Relaxed structures: SnGe3

One point defect at a time was put into SnGe3: Ge vacancy (next to 3 Ge and 1 Sn); F interstitial. The perfect cell has 32 atoms. Its lattice was held, and the atoms relaxed.

A neutral Ge vacancy (next to 3 Ge and 1 Sn) in SnGe3 (P63mc), 32-atom cell, relaxed in PBE (GPAW):
{"group": "P3m1", "cell": {"a": 8.46, "c": 13.89}, "sites": [["Ge", "1b", "1/3", "2/3", 0.0835], ["Ge", "1b", "1/3", "2/3", 0.4077], ["Ge", "1b", "1/3", "2/3", 0.5869], ["Ge", "1b", "1/3", "2/3", 0.9041], ["Ge", "1c", "2/3", "1/3", 0.8594], ["Ge", "3d", 0.0065, 0.5033, 0.3419], ["Ge", "3d", 0.1657, 0.3314, 0.85], ["Ge", "3d", 0.3066, 0.1533, 0.0937], ["Ge", "3d", 0.3279, 0.164, 0.912], ["Ge", "3d", 0.3352, 0.1676, 0.5801], ["Ge", "3d", 0.3552, 0.1776, 0.4009], ["Sn", "1a", 0, 0, 0.2066], ["Sn", "1c", "2/3", "1/3", 0.6596], ["Sn", "3d", 0.1654, 0.3307, 0.6538], ["Sn", "3d", 0.5024, 0.0047, 0.148]]}

A neutral F interstitial in SnGe3 (P63mc), 32-atom cell, relaxed in PBE (GPAW):
{"group": "P3m1", "cell": {"a": 8.46, "c": 13.89}, "sites": [["F", "1a", 0, 0, 0.2376], ["Ge", "1a", 0, 0, 0.8511], ["Ge", "1b", "1/3", "2/3", 0.3515], ["Ge", "1c", "2/3", "1/3", 0.0903], ["Ge", "1c", "2/3", "1/3", 0.4089], ["Ge", "1c", "2/3", "1/3", 0.5868], ["Ge", "1c", "2/3", "1/3", 0.9115], ["Ge", "3d", 0.166, 0.332, 0.4064], ["Ge", "3d", 0.167, 0.3341, 0.5854], ["Ge", "3d", 0.1676, 0.3352, 0.9062], ["Ge", "3d", 0.1677, 0.3353, 0.0843], ["Ge", "3d", 0.3351, 0.1675, 0.3517], ["Ge", "3d", 0.5009, 0.0018, 0.8507], ["Sn", "1a", 0, 0, 0.6564], ["Sn", "1b", "1/3", "2/3", 0.1561], ["Sn", "3d", 0.3243, 0.1621, 0.1592], ["Sn", "3d", 0.5001, 0.0001, 0.6571]]}
